Crystal record: Li4Gd7Zn4Si10 (Cmmm)

The starting structure is that of Li8Ce7Ge10 (Cmmm), with Ce replaced by Gd, the Li on one of its sites replaced by Zn, and Ge replaced by Si.

Method
VASP relaxed the atoms and the lattice in PBE+U, with PBE PAW potentials (Li_sv, Si, Zn, Gd), a 520 eV cutoff, Gaussian smearing of 0.1 eV, U = 6 eV on Gd f and 6×4×4 k-points along the computed cell's own vectors. The spins are collinear and spin–orbit coupling is left out, so no moment has an orbital part. An atom's moment is the part within a sphere round it, so the atoms' moments needn't add up to the cell's. In a test, a search of spin orders like the one below ended with antiparallel spins for three in four known antiferromagnets, and with parallel ones for seven in eight ferromagnets.

Computing times, on virtual CPUs of a shared server
Method | k-points | Work | Runs | Total CPU time
PBE+U (VASP) | 6×4×4 | 1 cell of 25 atoms, relaxed | 4 | 84 h
A total includes any relaxation, mostly from another method's geometry, and further runs for band edges, spin states, other properties or references, whose cells and meshes can differ.

The PBE+U formation energy is against the pure elements, each relaxed by the same method, and has no fitted corrections. In a test on known compounds, such values lay typically 0.05 eV per atom from measured enthalpies, and over 0.18 in one case of ten. It doesn't show whether the crystal is stable against other compounds.

Structure
The crystal is orthorhombic (Cmmm). Its 25-atom cell in fractional coordinates:
a, b, c = 4.302, 6.729, 16.543 Å; α, β, γ = 78.27°, 90°, 90°
Li 0.5 0.8875 0.8491
Li 0.5 0.1125 0.1509
Li 0.5 0.7366 0.1509
Li 0.5 0.2634 0.8491
Si 0 0.0389 0.5663
Si 0 0.9611 0.4337
Si 0 0.6051 0.4337
Si 0 0.3949 0.5663
Si 0.5 0.3729 0.2543
Si 0.5 0.6271 0.7457
Si 0 0.0947 0.8106
Si 0 0.9053 0.1894
Si 0.5 0.6823 0
Si 0.5 0.3177 0
Zn 0 0.8391 0.7118
Zn 0 0.1609 0.2882
Zn 0 0.551 0.2882
Zn 0 0.449 0.7118
Gd 0.5 0.1638 0.6725
Gd 0.5 0.8362 0.3275
Gd 0.5 0.2776 0.4448
Gd 0.5 0.7224 0.5552
Gd 0 0.4447 0.1106
Gd 0 0.5553 0.8894
Gd 0 0 0

Spin moments in μB, in the same order of atoms:
PBE+U: 0.00 0.00 0.00 0.00 −0.02 −0.02 −0.02 −0.02 −0.04 −0.04 −0.03 −0.03 −0.05 −0.05 0.00 0.00 0.00 0.00 6.92 6.92 6.91 6.91 6.94 6.94 6.93

Results
Property | Method and value
Net spin moment of the 25-atom cell | PBE+U gives 50.13 μB
Formation energy | PBE+U gives −0.544 eV/atom
Volume | PBE+U gives 18.75 Å³ per atom

In PBE+U the state given has parallel spins, and no gap or one of under 0.1 eV. Its spins started with sizes of 7 μB on Gd. The crystal was first relaxed from a start with parallel spins, and two other patterns of signs were then tried at that geometry. The first state is the one given. The nearest other had antiparallel spins that don't cancel, with a net moment of 7.26 μB for this cell, and lay within 1 meV per atom of Gd of it, above or below. So small a difference leaves the true order open. The relaxation kept the symmetry of the atoms and their starting spins. Any distortions of under 0.02 Å were then averaged out.